Relaxed structures: MoMnFeAl

Biaxial strain was applied to MoMnFeAl in the (100) plane. Positive strain is tensile. The atoms and the rest of the lattice relaxed, so that the only stress is the imposed one.

MoMnFeAl (P4mm), relaxed in LDA (Quantum ESPRESSO):
{"group": "P4mm", "cell": {"a": 2.898, "c": 5.698}, "sites": [["Al", "1a", 0, 0, 0.4952], ["Fe", "1b", 0.5, 0.5, 0.7417], ["Mn", "1b", 0.5, 0.5, 0.2365], ["Mo", "1a", 0, 0, 0.999]]}

MoMnFeAl (P4mm), relaxed in LAK (VASP):
{"group": "P4mm", "cell": {"a": 2.972, "c": 5.846}, "sites": [["Al", "1a", 0, 0, 0.4939], ["Fe", "1b", 0.5, 0.5, 0.7451], ["Mn", "1b", 0.5, 0.5, 0.2345], ["Mo", "1a", 0, 0, 0.9989]]}

MoMnFeAl (P4mm), relaxed in MS1 (VASP):
{"group": "P4mm", "cell": {"a": 2.935, "c": 5.802}, "sites": [["Al", "1a", 0, 0, 0.4944], ["Fe", "1b", 0.5, 0.5, 0.7457], ["Mn", "1b", 0.5, 0.5, 0.2337], ["Mo", "1a", 0, 0, 0.9986]]}

MoMnFeAl (P4mm), relaxed in HSEsol (our DFT code):
{"group": "P4mm", "cell": {"a": 2.903, "c": 5.721}, "sites": [["Al", "1a", 0, 0, 0.4943], ["Fe", "1b", 0.5, 0.5, 0.7474], ["Mn", "1b", 0.5, 0.5, 0.2319], ["Mo", "1a", 0, 0, 0.9988]]}

MoMnFeAl (P4mm), +1.2% biaxial strain in the (100) plane, relaxed in r2SCAN (our DFT code):
{"group": "Pmm2", "cell": {"a": 2.91, "b": 2.969, "c": 5.846}, "sites": [["Al", "1a", 0, 0, 0.4948], ["Fe", "1d", 0.5, 0.5, 0.7451], ["Mn", "1d", 0.5, 0.5, 0.2333], ["Mo", "1a", 0, 0, 0.9992]]}

MoMnFeAl (P4mm), +1.2% biaxial strain in the (100) plane, relaxed in PBEsol (our DFT code):
{"group": "Pmm2", "cell": {"a": 2.895, "b": 2.956, "c": 5.817}, "sites": [["Al", "1a", 0, 0, 0.495], ["Fe", "1d", 0.5, 0.5, 0.7435], ["Mn", "1d", 0.5, 0.5, 0.2346], ["Mo", "1a", 0, 0, 0.9993]]}

MoMnFeAl (P4mm), +1.2% biaxial strain in the (100) plane, relaxed in LDA (Quantum ESPRESSO):
{"group": "Pmm2", "cell": {"a": 2.871, "b": 2.933, "c": 5.766}, "sites": [["Al", "1a", 0, 0, 0.4952], ["Fe", "1d", 0.5, 0.5, 0.7427], ["Mn", "1d", 0.5, 0.5, 0.2353], ["Mo", "1a", 0, 0, 0.9992]]}

MoMnFeAl (P4mm), +1.2% biaxial strain in the (100) plane, relaxed in LAK (VASP):
{"group": "Pmm2", "cell": {"a": 2.951, "b": 3.008, "c": 5.916}, "sites": [["Al", "1a", 0, 0, 0.4947], ["Fe", "1d", 0.5, 0.5, 0.7458], ["Mn", "1d", 0.5, 0.5, 0.233], ["Mo", "1a", 0, 0, 0.999]]}

MoMnFeAl (P4mm), +1.2% biaxial strain in the (100) plane, relaxed in MS1 (VASP):
{"group": "Pmm2", "cell": {"a": 2.916, "b": 2.97, "c": 5.871}, "sites": [["Al", "1a", 0, 0, 0.494], ["Fe", "1d", 0.5, 0.5, 0.7472], ["Mn", "1d", 0.5, 0.5, 0.2326], ["Mo", "1a", 0, 0, 0.9985]]}

MoMnFeAl (P4mm), +1.2% biaxial strain in the (100) plane, relaxed in HSE06 (our DFT code):
{"group": "Pmm2", "cell": {"a": 2.905, "b": 2.959, "c": 5.831}, "sites": [["Al", "1a", 0, 0, 0.4942], ["Fe", "1d", 0.5, 0.5, 0.7488], ["Mn", "1d", 0.5, 0.5, 0.2303], ["Mo", "1a", 0, 0, 0.9991]]}

MoMnFeAl (P4mm), +1.2% biaxial strain in the (100) plane, relaxed in HSEsol (our DFT code):
{"group": "Pmm2", "cell": {"a": 2.884, "b": 2.938, "c": 5.789}, "sites": [["Al", "1a", 0, 0, 0.4943], ["Fe", "1d", 0.5, 0.5, 0.7486], ["Mn", "1d", 0.5, 0.5, 0.2305], ["Mo", "1a", 0, 0, 0.9989]]}

MoMnFeAl (P4mm), +2.4% biaxial strain in the (100) plane, relaxed in r2SCAN (our DFT code):
{"group": "Pmm2", "cell": {"a": 2.89, "b": 3.004, "c": 5.916}, "sites": [["Al", "1a", 0, 0, 0.495], ["Fe", "1d", 0.5, 0.5, 0.7461], ["Mn", "1d", 0.5, 0.5, 0.2319], ["Mo", "1a", 0, 0, 0.9994]]}

MoMnFeAl (P4mm), +2.4% biaxial strain in the (100) plane, relaxed in PBEsol (our DFT code):
{"group": "Pmm2", "cell": {"a": 2.872, "b": 2.992, "c": 5.886}, "sites": [["Al", "1a", 0, 0, 0.4951], ["Fe", "1d", 0.5, 0.5, 0.7445], ["Mn", "1d", 0.5, 0.5, 0.2334], ["Mo", "1a", 0, 0, 0.9994]]}

MoMnFeAl (P4mm), +2.4% biaxial strain in the (100) plane, relaxed in LDA (Quantum ESPRESSO):
{"group": "Pmm2", "cell": {"a": 2.847, "b": 2.967, "c": 5.834}, "sites": [["Al", "1a", 0, 0, 0.4952], ["Fe", "1d", 0.5, 0.5, 0.7437], ["Mn", "1d", 0.5, 0.5, 0.2341], ["Mo", "1a", 0, 0, 0.9993]]}

MoMnFeAl (P4mm), +2.4% biaxial strain in the (100) plane, relaxed in LAK (VASP):
{"group": "Pmm2", "cell": {"a": 2.933, "b": 3.044, "c": 5.986}, "sites": [["Al", "1a", 0, 0, 0.4942], ["Fe", "1d", 0.5, 0.5, 0.7481], ["Mn", "1d", 0.5, 0.5, 0.231], ["Mo", "1a", 0, 0, 0.9991]]}

MoMnFeAl (P4mm), +2.4% biaxial strain in the (100) plane, relaxed in MS1 (VASP):
{"group": "Pmm2", "cell": {"a": 2.9, "b": 3.005, "c": 5.941}, "sites": [["Al", "1a", 0, 0, 0.494], ["Fe", "1d", 0.5, 0.5, 0.7489], ["Mn", "1d", 0.5, 0.5, 0.2308], ["Mo", "1a", 0, 0, 0.9987]]}

MoMnFeAl (P4mm), +2.4% biaxial strain in the (100) plane, relaxed in HSE06 (our DFT code):
{"group": "Pmm2", "cell": {"a": 2.887, "b": 2.994, "c": 5.9}, "sites": [["Al", "1a", 0, 0, 0.4941], ["Fe", "1d", 0.5, 0.5, 0.7499], ["Mn", "1d", 0.5, 0.5, 0.2292], ["Mo", "1a", 0, 0, 0.9992]]}

MoMnFeAl (P4mm), +2.4% biaxial strain in the (100) plane, relaxed in HSEsol (our DFT code):
{"group": "Pmm2", "cell": {"a": 2.865, "b": 2.973, "c": 5.858}, "sites": [["Al", "1a", 0, 0, 0.4943], ["Fe", "1d", 0.5, 0.5, 0.7497], ["Mn", "1d", 0.5, 0.5, 0.2293], ["Mo", "1a", 0, 0, 0.9991]]}

MoMnFeAl (P4mm), +3.6% biaxial strain in the (100) plane, relaxed in r2SCAN (our DFT code):
{"group": "Pmm2", "cell": {"a": 2.871, "b": 3.039, "c": 5.985}, "sites": [["Al", "1a", 0, 0, 0.4951], ["Fe", "1d", 0.5, 0.5, 0.7472], ["Mn", "1d", 0.5, 0.5, 0.2305], ["Mo", "1a", 0, 0, 0.9996]]}

MoMnFeAl (P4mm), +3.6% biaxial strain in the (100) plane, relaxed in PBEsol (our DFT code):
{"group": "Pmm2", "cell": {"a": 2.85, "b": 3.027, "c": 5.955}, "sites": [["Al", "1a", 0, 0, 0.4951], ["Fe", "1d", 0.5, 0.5, 0.7455], ["Mn", "1d", 0.5, 0.5, 0.2324], ["Mo", "1a", 0, 0, 0.9994]]}

MoMnFeAl (P4mm), +3.6% biaxial strain in the (100) plane, relaxed in LDA (Quantum ESPRESSO):
{"group": "Pmm2", "cell": {"a": 2.825, "b": 3.002, "c": 5.903}, "sites": [["Al", "1a", 0, 0, 0.4953], ["Fe", "1d", 0.5, 0.5, 0.7447], ["Mn", "1d", 0.5, 0.5, 0.233], ["Mo", "1a", 0, 0, 0.9993]]}

MoMnFeAl (P4mm), +3.6% biaxial strain in the (100) plane, relaxed in LAK (VASP):
{"group": "Pmm2", "cell": {"a": 2.916, "b": 3.079, "c": 6.056}, "sites": [["Al", "1a", 0, 0, 0.4946], ["Fe", "1d", 0.5, 0.5, 0.7493], ["Mn", "1d", 0.5, 0.5, 0.2289], ["Mo", "1a", 0, 0, 0.9996]]}

MoMnFeAl (P4mm), +3.6% biaxial strain in the (100) plane, relaxed in MS1 (VASP):
{"group": "Pmm2", "cell": {"a": 2.882, "b": 3.04, "c": 6.01}, "sites": [["Al", "1a", 0, 0, 0.4929], ["Fe", "1d", 0.5, 0.5, 0.7495], ["Mn", "1d", 0.5, 0.5, 0.2317], ["Mo", "1a", 0, 0, 0.9984]]}

MoMnFeAl (P4mm), +3.6% biaxial strain in the (100) plane, relaxed in HSE06 (our DFT code):
{"group": "Pmm2", "cell": {"a": 2.869, "b": 3.029, "c": 5.969}, "sites": [["Al", "1a", 0, 0, 0.4941], ["Fe", "1d", 0.5, 0.5, 0.751], ["Mn", "1d", 0.5, 0.5, 0.2281], ["Mo", "1a", 0, 0, 0.9992]]}

MoMnFeAl (P4mm), +3.6% biaxial strain in the (100) plane, relaxed in HSEsol (our DFT code):
{"group": "Pmm2", "cell": {"a": 2.848, "b": 3.007, "c": 5.926}, "sites": [["Al", "1a", 0, 0, 0.4944], ["Fe", "1d", 0.5, 0.5, 0.7507], ["Mn", "1d", 0.5, 0.5, 0.2282], ["Mo", "1a", 0, 0, 0.9992]]}

MoMnFeAl (P4mm), +3.6% biaxial strain in the (100) plane, other dimensions held, relaxed in r2SCAN (our DFT code):
{"group": "Pmm2", "cell": {"a": 2.933, "b": 3.039, "c": 5.985}, "sites": [["Al", "1a", 0, 0, 0.4952], ["Fe", "1d", 0.5, 0.5, 0.7483], ["Mn", "1d", 0.5, 0.5, 0.2292], ["Mo", "1a", 0, 0, 0.9997]]}

MoMnFeAl (P4mm), +3.6% biaxial strain in the (100) plane, other dimensions held, relaxed in PBEsol (our DFT code):
{"group": "Pmm2", "cell": {"a": 2.921, "b": 3.027, "c": 5.955}, "sites": [["Al", "1a", 0, 0, 0.4954], ["Fe", "1d", 0.5, 0.5, 0.7469], ["Mn", "1d", 0.5, 0.5, 0.2303], ["Mo", "1a", 0, 0, 0.9997]]}

MoMnFeAl (P4mm), +3.6% biaxial strain in the (100) plane, other dimensions held, relaxed in LDA (Quantum ESPRESSO):
{"group": "Pmm2", "cell": {"a": 2.898, "b": 3.002, "c": 5.903}, "sites": [["Al", "1a", 0, 0, 0.4956], ["Fe", "1d", 0.5, 0.5, 0.7463], ["Mn", "1d", 0.5, 0.5, 0.2309], ["Mo", "1a", 0, 0, 0.9997]]}

MoMnFeAl (P4mm), +3.6% biaxial strain in the (100) plane, other dimensions held, relaxed in LAK (VASP):
{"group": "Pmm2", "cell": {"a": 2.972, "b": 3.079, "c": 6.056}, "sites": [["Al", "1a", 0, 0, 0.4948], ["Fe", "1d", 0.5, 0.5, 0.7498], ["Mn", "1d", 0.5, 0.5, 0.228], ["Mo", "1a", 0, 0, 0.9998]]}

MoMnFeAl (P4mm), +3.6% biaxial strain in the (100) plane, other dimensions held, relaxed in MS1 (VASP):
{"group": "Pmm2", "cell": {"a": 2.935, "b": 3.04, "c": 6.01}, "sites": [["Al", "1a", 0, 0, 0.4966], ["Fe", "1d", 0.5, 0.5, 0.751], ["Mn", "1d", 0.5, 0.5, 0.2249], ["Mo", "1a", 0, 0, 0.9999]]}

MoMnFeAl (P4mm), +3.6% biaxial strain in the (100) plane, other dimensions held, relaxed in HSE06 (our DFT code):
{"group": "Pmm2", "cell": {"a": 2.924, "b": 3.029, "c": 5.969}, "sites": [["Al", "1a", 0, 0, 0.4942], ["Fe", "1d", 0.5, 0.5, 0.752], ["Mn", "1d", 0.5, 0.5, 0.2267], ["Mo", "1a", 0, 0, 0.9995]]}

MoMnFeAl (P4mm), +3.6% biaxial strain in the (100) plane, other dimensions held, relaxed in HSEsol (our DFT code):
{"group": "Pmm2", "cell": {"a": 2.903, "b": 3.007, "c": 5.926}, "sites": [["Al", "1a", 0, 0, 0.4944], ["Fe", "1d", 0.5, 0.5, 0.7519], ["Mn", "1d", 0.5, 0.5, 0.2268], ["Mo", "1a", 0, 0, 0.9993]]}
